Relaxed structures: CrGa2B2

In CrGa2B2, every Cr atom was replaced by Mo or W. Each began in the structure of CrGa2B2, and the atoms and the lattice relaxed within its symmetry.

MoGa2B2 (Imm2), unstable to distortion according to a learned potential, relaxed in PBE (GPAW):
{"group": "Imm2", "cell": {"a": 3.241, "b": 7.045, "c": 5.595}, "sites": [["B", "4d", 0, 0.3799, 0.2118], ["Ga", "4d", 0, 0.3279, 0.8032], ["Mo", "2a", 0, 0, 0.9701]]}

WGa2B2 (Imm2), unstable to distortion according to a learned potential, relaxed in PBE (GPAW):
{"group": "Imm2", "cell": {"a": 3.239, "b": 7.111, "c": 5.583}, "sites": [["B", "4d", 0, 0.38, 0.2131], ["Ga", "4d", 0, 0.3291, 0.8034], ["W", "2a", 0, 0, 0.9669]]}

WGa2B2 (Imm2), held on the lattice of CrGa2B2, relaxed in PBE (GPAW):
{"group": "Imm2", "cell": {"a": 3.161, "b": 6.962, "c": 5.397}, "sites": [["B", "4d", 0, 0.3784, 0.2101], ["Ga", "4d", 0, 0.3302, 0.8047], ["W", "2a", 0, 0, 0.9705]]}
